Relaxed structures: SnSi7C2Ge6

One point defect at a time was put into SnSi7C2Ge6: Sn-on-Si antisite (next to 4 Ge); Sn-on-Si antisite (next to 2 C and 2 Ge); Si-on-Ge antisite (site 1 of 3). The perfect cell has 32 atoms. Its lattice was held, and the atoms relaxed.

A neutral Sn-on-Si antisite (next to 4 Ge) in SnSi7C2Ge6 (Imm2), 32-atom cell, relaxed in r2SCAN:
32
Lattice="0 -7.5851 0 -7.5357 0 0 0 0 -10.6469" pbc="T T T"
Sn 0 -3.793 -10.627
Si -3.768 -3.793 -10.407
Si -3.768 0 -10.43
C -3.768 -5.676 -9.304
C -3.768 -1.909 -9.304
Ge 0 -5.689 -9.037
Ge 0 -1.896 -9.037
Si -5.374 -5.674 -8.102
Si -2.161 -5.674 -8.102
Si -5.374 -1.912 -8.102
Si -2.161 -1.912 -8.102
Ge -5.734 0 -6.756
Ge -1.801 0 -6.756
Ge -5.64 -3.793 -6.655
Ge -1.895 -3.793 -6.655
Si -3.768 -3.793 -5.339
Sn -3.768 0 -5.27
Si 0 -3.793 -5.069
Si 0 0 -5.11
C 0 -5.643 -3.973
C 0 -1.942 -3.973
Ge -3.768 -5.545 -3.884
Ge -3.768 -2.04 -3.884
Si -5.888 -5.659 -2.829
Si -1.648 -5.659 -2.829
Si -5.888 -1.926 -2.829
Si -1.648 -1.926 -2.829
Ge -5.528 0 -1.477
Ge -2.008 0 -1.477
Ge -5.544 -3.793 -1.416
Ge -1.992 -3.793 -1.416
Sn 0 0 -0.017

A neutral Sn-on-Si antisite (next to 4 Ge) in SnSi7C2Ge6 (Imm2), 32-atom cell, relaxed in PBEsol:
32
Lattice="0 -7.54 0 -7.545 0 0 0 0 -10.5703" pbc="T T T"
Sn 0 -3.77 -10.425
Si -3.772 -3.77 -10.32
Si -3.772 0 -10.339
C -3.772 -5.619 -9.276
C -3.772 -1.921 -9.276
Ge 0 -5.759 -8.911
Ge 0 -1.781 -8.911
Si -5.34 -5.652 -8.063
Si -2.205 -5.652 -8.063
Si -5.34 -1.888 -8.063
Si -2.205 -1.888 -8.063
Ge -5.706 0 -6.685
Ge -1.839 0 -6.685
Ge -5.685 -3.77 -6.644
Ge -1.86 -3.77 -6.644
Si -3.772 -3.77 -5.382
Sn -3.772 0 -5.123
Si 0 0 -5.065
Si 0 -3.77 -5.022
C 0 -5.599 -3.975
C 0 -1.941 -3.975
Ge -3.772 -5.432 -3.813
Ge -3.772 -2.108 -3.813
Si -5.929 -5.601 -2.82
Si -1.616 -5.601 -2.82
Si -5.929 -1.939 -2.82
Si -1.616 -1.939 -2.82
Ge -5.484 0 -1.518
Ge -2.061 0 -1.518
Ge -5.583 -3.77 -1.365
Ge -1.962 -3.77 -1.365
Sn 0 0 -0.113

A neutral Sn-on-Si antisite (next to 2 C and 2 Ge) in SnSi7C2Ge6 (Imm2), 32-atom cell, relaxed in r2SCAN:
32
Lattice="0 -7.5851 0 -7.5357 0 0 0 0 -10.6469" pbc="T T T"
Sn 0 -3.793 -10.571
Si -3.768 0 -10.465
Si -3.768 -3.793 -10.392
C -3.768 -5.543 -9.338
C -3.768 -2.042 -9.338
Ge 0 -5.827 -9.167
Ge 0 -1.758 -9.167
Si -5.371 -5.629 -8.174
Si -2.165 -5.629 -8.174
Si -5.371 -1.956 -8.174
Si -2.165 -1.956 -8.174
Ge -5.555 0 -6.924
Ge -1.98 0 -6.924
Ge -5.679 -3.793 -6.654
Ge -1.857 -3.793 -6.654
Si -3.768 -3.793 -5.36
Sn -3.768 0 -5.201
Sn 0 0 -5.151
Si 0 -3.793 -5.002
C 0 -5.468 -3.87
C 0 -2.117 -3.87
Ge -3.768 -5.526 -3.845
Ge -3.768 -2.059 -3.845
Si -5.897 -5.625 -2.764
Si -1.638 -5.625 -2.764
Si -5.897 -1.96 -2.764
Si -1.638 -1.96 -2.764
Ge -5.532 -3.793 -1.353
Ge -2.003 -3.793 -1.353
Ge -5.672 0 -1.394
Ge -1.864 0 -1.394
Si 0 0 -0.013

A neutral Sn-on-Si antisite (next to 2 C and 2 Ge) in SnSi7C2Ge6 (Imm2), 32-atom cell, relaxed in PBEsol:
32
Lattice="0 -7.54 0 -7.545 0 0 0 0 -10.5703" pbc="T T T"
Si -3.772 0 -10.363
Si -3.772 -3.77 -10.34
Sn 0 -3.77 -10.305
C -3.772 -5.494 -9.322
C -3.772 -2.046 -9.322
Ge 0 -5.942 -9.021
Ge 0 -1.598 -9.021
Si -5.334 -5.605 -8.146
Si -2.211 -5.605 -8.146
Si -5.334 -1.935 -8.146
Si -2.211 -1.935 -8.146
Ge -5.456 0 -6.849
Ge -2.089 0 -6.849
Ge -5.725 -3.77 -6.655
Ge -1.82 -3.77 -6.655
Si -3.772 -3.77 -5.427
Sn 0 0 -5.146
Si 0 -3.77 -4.972
Sn -3.772 0 -4.986
C 0 -5.424 -3.87
C 0 -2.116 -3.87
Ge -3.772 -5.376 -3.766
Ge -3.772 -2.164 -3.766
Si -5.941 -5.562 -2.755
Si -1.604 -5.562 -2.755
Si -5.941 -1.978 -2.755
Si -1.604 -1.978 -2.755
Ge -5.623 0 -1.439
Ge -1.922 0 -1.439
Ge -5.606 -3.77 -1.282
Ge -1.939 -3.77 -1.282
Si 0 0 -0.139

A neutral Si-on-Ge antisite (site 1 of 3) in SnSi7C2Ge6 (Imm2), 32-atom cell, relaxed in r2SCAN:
32
Lattice="0 -7.5851 0 -7.5357 0 0 0 0 -10.6469" pbc="T T T"
Sn 0 -3.8 -10.608
Si -3.768 -7.584 -10.401
Si -3.768 -3.784 -10.42
C -3.768 -5.724 -9.281
C -3.768 -1.869 -9.283
Ge 0 -5.821 -9.189
Ge 0 -1.77 -9.199
Si -5.408 -5.703 -8.123
Si -2.127 -5.703 -8.123
Si -5.408 -1.891 -8.123
Si -2.128 -1.891 -8.123
Ge -5.651 -3.798 -6.681
Ge -1.884 -3.798 -6.681
Ge -5.741 -0.005 -6.737
Ge -1.795 -0.005 -6.737
Sn -3.768 -7.558 -5.257
Si -3.768 -3.813 -5.329
Si 0 -3.796 -5.079
Si 0 -0.002 -5.1
C 0 -5.654 -3.963
C 0 -1.926 -3.959
Si -3.768 -5.556 -3.875
Ge -3.768 -2.023 -3.874
Si -5.872 -5.675 -2.821
Si -1.664 -5.675 -2.821
Si -5.893 -1.902 -2.801
Si -1.642 -1.902 -2.801
Ge -5.645 -7.577 -1.367
Ge -1.89 -7.577 -1.367
Ge -5.552 -3.792 -1.422
Ge -1.984 -3.792 -1.422
Si 0 -7.581 -0.029

A neutral Si-on-Ge antisite (site 1 of 3) in SnSi7C2Ge6 (Imm2), 32-atom cell, relaxed in PBEsol:
32
Lattice="0 -7.54 0 -7.545 0 0 0 0 -10.5703" pbc="T T T"
Sn 0 -3.79 -10.489
Si -3.772 -7.537 -10.308
Si -3.772 -3.761 -10.313
C -3.772 -5.687 -9.24
C -3.772 -1.852 -9.24
Ge 0 -5.841 -9.083
Ge 0 -1.72 -9.105
Si -5.389 -5.675 -8.077
Si -2.156 -5.675 -8.077
Si -5.391 -1.868 -8.079
Si -2.154 -1.868 -8.079
Ge -5.684 -3.771 -6.651
Ge -1.861 -3.771 -6.651
Ge -5.747 -0.003 -6.67
Ge -1.798 -0.003 -6.67
Si -3.772 -3.801 -5.338
Sn -3.772 -7.523 -5.17
Si 0 -7.538 -5.032
Si 0 -3.769 -5.023
C 0 -5.617 -3.958
C 0 -1.914 -3.954
Si -3.772 -5.488 -3.82
Ge -3.772 -2.066 -3.811
Si -5.899 -5.629 -2.82
Si -1.646 -5.629 -2.82
Si -5.925 -1.897 -2.793
Si -1.62 -1.897 -2.793
Ge -5.624 -7.526 -1.378
Ge -1.921 -7.526 -1.378
Ge -5.557 -3.769 -1.395
Ge -1.988 -3.769 -1.395
Si 0 -7.539 -0.083
